Relaxed structures: ZrSn2S2Se4

Hydrostatic pressure was applied to ZrSn2S2Se4. The atoms and the lattice relaxed at each pressure.

ZrSn2S2Se4 (C2/m), relaxed in vdW-DF3-opt1 (Quantum ESPRESSO):
{"group": "C2/m", "cell": {"a": 13.914, "b": 3.757, "c": 8.684, "beta": 103.1}, "sites": [["S", "4i", 0.1423, 0, 0.0267], ["Se", "4i", 0.0306, 0.5, 0.2961], ["Se", "4i", 0.1985, 0, 0.6272], ["Sn", "4i", 0.169, 0.5, 0.8349], ["Zr", "2c", 0, 0, 0.5]]}

ZrSn2S2Se4 (C2/m), relaxed in r2SCAN+rVV10+SOC (our DFT code):
{"group": "C2/m", "cell": {"a": 14.154, "b": 3.759, "c": 8.849, "beta": 104.85}, "sites": [["S", "4i", 0.1458, 0, 0.0229], ["Se", "4i", 0.0273, 0.5, 0.2976], ["Se", "4i", 0.1973, 0, 0.6346], ["Sn", "4i", 0.1691, 0.5, 0.836], ["Zr", "2c", 0, 0, 0.5]]}

ZrSn2S2Se4 (C2/m), relaxed in HSE06+D3(BJ) (our DFT code):
{"group": "C2/m", "cell": {"a": 13.684, "b": 3.709, "c": 8.611, "beta": 103.42}, "sites": [["S", "4i", 0.1431, 0, 0.0254], ["Se", "4i", 0.0312, 0.5, 0.2938], ["Se", "4i", 0.2004, 0, 0.6312], ["Sn", "4i", 0.1687, 0.5, 0.8356], ["Zr", "2c", 0, 0, 0.5]]}

ZrSn2S2Se4 (C2/m), relaxed in rev-vdW-DF2 (CP2K):
{"group": "C2/m", "cell": {"a": 14.093, "b": 3.818, "c": 8.802, "beta": 102.89}, "sites": [["S", "4i", 0.1426, 0, 0.0276], ["Se", "4i", 0.0318, 0.5, 0.2972], ["Se", "4i", 0.1977, 0, 0.6266], ["Sn", "4i", 0.1679, 0.5, 0.8348], ["Zr", "2c", 0, 0, 0.5]]}

ZrSn2S2Se4 (C2/m), at 0.5 GPa, relaxed in r2SCAN+D3(BJ) (our DFT code):
{"group": "C2/m", "cell": {"a": 13.985, "b": 3.748, "c": 8.772, "beta": 104.22}, "sites": [["S", "4i", 0.1447, 0, 0.0242], ["Se", "4i", 0.0286, 0.5, 0.2962], ["Se", "4i", 0.1983, 0, 0.6336], ["Sn", "4i", 0.1689, 0.5, 0.8361], ["Zr", "2c", 0, 0, 0.5]]}

ZrSn2S2Se4 (C2/m), at 0.5 GPa, relaxed in rVV10 (our DFT code):
{"group": "C2/m", "cell": {"a": 13.968, "b": 3.822, "c": 8.769, "beta": 101.95}, "sites": [["S", "4i", 0.1419, 0, 0.0279], ["Se", "4i", 0.0318, 0.5, 0.2948], ["Se", "4i", 0.1992, 0, 0.6262], ["Sn", "4i", 0.1689, 0.5, 0.8362], ["Zr", "2c", 0, 0, 0.5]]}

ZrSn2S2Se4 (C2/m), at 0.5 GPa, relaxed in r2SCAN+rVV10+SOC (our DFT code):
{"group": "C2/m", "cell": {"a": 14.001, "b": 3.751, "c": 8.779, "beta": 104.25}, "sites": [["S", "4i", 0.1446, 0, 0.0241], ["Se", "4i", 0.0286, 0.5, 0.2963], ["Se", "4i", 0.1983, 0, 0.6335], ["Sn", "4i", 0.169, 0.5, 0.836], ["Zr", "2c", 0, 0, 0.5]]}

ZrSn2S2Se4 (C2/m), at 0.5 GPa, relaxed in HSE06+D3(BJ) (our DFT code):
{"group": "C2/m", "cell": {"a": 13.583, "b": 3.702, "c": 8.568, "beta": 103.11}, "sites": [["S", "4i", 0.1422, 0, 0.0262], ["Se", "4i", 0.0321, 0.5, 0.293], ["Se", "4i", 0.2012, 0, 0.6305], ["Sn", "4i", 0.1685, 0.5, 0.8357], ["Zr", "2c", 0, 0, 0.5]]}

ZrSn2S2Se4 (C2/m), at 0.5 GPa, relaxed in rev-vdW-DF2 (CP2K):
{"group": "C2/m", "cell": {"a": 13.931, "b": 3.81, "c": 8.743, "beta": 102.23}, "sites": [["S", "4i", 0.1413, 0, 0.0288], ["Se", "4i", 0.0331, 0.5, 0.2961], ["Se", "4i", 0.1988, 0, 0.6255], ["Sn", "4i", 0.1677, 0.5, 0.8351], ["Zr", "2c", 0, 0, 0.5]]}

ZrSn2S2Se4 (C2/m), at 1 GPa, relaxed in r2SCAN+D3(BJ) (our DFT code):
{"group": "C2/m", "cell": {"a": 13.863, "b": 3.741, "c": 8.714, "beta": 103.75}, "sites": [["S", "4i", 0.1437, 0, 0.0252], ["Se", "4i", 0.0296, 0.5, 0.2951], ["Se", "4i", 0.1992, 0, 0.6326], ["Sn", "4i", 0.1688, 0.5, 0.8361], ["Zr", "2c", 0, 0, 0.5]]}

ZrSn2S2Se4 (C2/m), at 1 GPa, relaxed in rVV10 (our DFT code):
{"group": "C2/m", "cell": {"a": 13.855, "b": 3.813, "c": 8.725, "beta": 101.58}, "sites": [["S", "4i", 0.141, 0, 0.0286], ["Se", "4i", 0.0328, 0.5, 0.2941], ["Se", "4i", 0.2, 0, 0.6256], ["Sn", "4i", 0.1687, 0.5, 0.8363], ["Zr", "2c", 0, 0, 0.5]]}

ZrSn2S2Se4 (C2/m), at 1 GPa, relaxed in r2SCAN+rVV10+SOC (our DFT code):
{"group": "C2/m", "cell": {"a": 13.877, "b": 3.743, "c": 8.722, "beta": 103.79}, "sites": [["S", "4i", 0.1437, 0, 0.0251], ["Se", "4i", 0.0297, 0.5, 0.2952], ["Se", "4i", 0.1992, 0, 0.6325], ["Sn", "4i", 0.1688, 0.5, 0.8361], ["Zr", "2c", 0, 0, 0.5]]}

ZrSn2S2Se4 (C2/m), at 1 GPa, relaxed in HSE06+D3(BJ) (our DFT code):
{"group": "C2/m", "cell": {"a": 13.497, "b": 3.695, "c": 8.525, "beta": 102.81}, "sites": [["S", "4i", 0.1415, 0, 0.0269], ["Se", "4i", 0.0329, 0.5, 0.2923], ["Se", "4i", 0.2018, 0, 0.6298], ["Sn", "4i", 0.1683, 0.5, 0.8357], ["Zr", "2c", 0, 0, 0.5]]}

ZrSn2S2Se4 (C2/m), at 1 GPa, relaxed in rev-vdW-DF2 (CP2K):
{"group": "C2/m", "cell": {"a": 13.815, "b": 3.802, "c": 8.692, "beta": 101.81}, "sites": [["S", "4i", 0.1404, 0, 0.0296], ["Se", "4i", 0.0341, 0.5, 0.2951], ["Se", "4i", 0.1997, 0, 0.6247], ["Sn", "4i", 0.1676, 0.5, 0.8352], ["Zr", "2c", 0, 0, 0.5]]}

ZrSn2S2Se4 (C2/m), at 2 GPa, relaxed in r2SCAN+D3(BJ) (our DFT code):
{"group": "C2/m", "cell": {"a": 13.67, "b": 3.726, "c": 8.622, "beta": 103.07}, "sites": [["S", "4i", 0.1422, 0, 0.0267], ["Se", "4i", 0.0313, 0.5, 0.2934], ["Se", "4i", 0.2006, 0, 0.6311], ["Sn", "4i", 0.1685, 0.5, 0.8362], ["Zr", "2c", 0, 0, 0.5]]}

ZrSn2S2Se4 (C2/m), at 2 GPa, relaxed in rVV10 (our DFT code):
{"group": "C2/m", "cell": {"a": 13.653, "b": 3.797, "c": 8.661, "beta": 100.97}, "sites": [["S", "4i", 0.1392, 0, 0.0297], ["Se", "4i", 0.0346, 0.5, 0.293], ["Se", "4i", 0.2014, 0, 0.6247], ["Sn", "4i", 0.1684, 0.5, 0.8367], ["Zr", "2c", 0, 0, 0.5]]}

ZrSn2S2Se4 (C2/m), at 2 GPa, relaxed in vdW-DF3-opt1 (Quantum ESPRESSO):
{"group": "C2/m", "cell": {"a": 13.472, "b": 3.729, "c": 8.499, "beta": 101.45}, "sites": [["S", "4i", 0.1385, 0, 0.03], ["Se", "4i", 0.0346, 0.5, 0.2927], ["Se", "4i", 0.2017, 0, 0.6239], ["Sn", "4i", 0.1685, 0.5, 0.8354], ["Zr", "2c", 0, 0, 0.5]]}

ZrSn2S2Se4 (C2/m), at 2 GPa, relaxed in r2SCAN+rVV10+SOC (our DFT code):
{"group": "C2/m", "cell": {"a": 13.685, "b": 3.729, "c": 8.63, "beta": 103.1}, "sites": [["S", "4i", 0.1422, 0, 0.0267], ["Se", "4i", 0.0314, 0.5, 0.2935], ["Se", "4i", 0.2006, 0, 0.631], ["Sn", "4i", 0.1685, 0.5, 0.8362], ["Zr", "2c", 0, 0, 0.5]]}

ZrSn2S2Se4 (C2/m), at 2 GPa, relaxed in HSE06+D3(BJ) (our DFT code):
{"group": "C2/m", "cell": {"a": 13.353, "b": 3.681, "c": 8.452, "beta": 102.34}, "sites": [["S", "4i", 0.1404, 0, 0.0281], ["Se", "4i", 0.0343, 0.5, 0.2909], ["Se", "4i", 0.2029, 0, 0.6285], ["Sn", "4i", 0.1681, 0.5, 0.8357], ["Zr", "2c", 0, 0, 0.5]]}

ZrSn2S2Se4 (C2/m), at 2 GPa, relaxed in rev-vdW-DF2 (CP2K):
{"group": "C2/m", "cell": {"a": 13.576, "b": 3.786, "c": 8.634, "beta": 101.0}, "sites": [["S", "4i", 0.1383, 0, 0.0306], ["Se", "4i", 0.0361, 0.5, 0.2942], ["Se", "4i", 0.2013, 0, 0.6236], ["Sn", "4i", 0.1675, 0.5, 0.8358], ["Zr", "2c", 0, 0, 0.5]]}
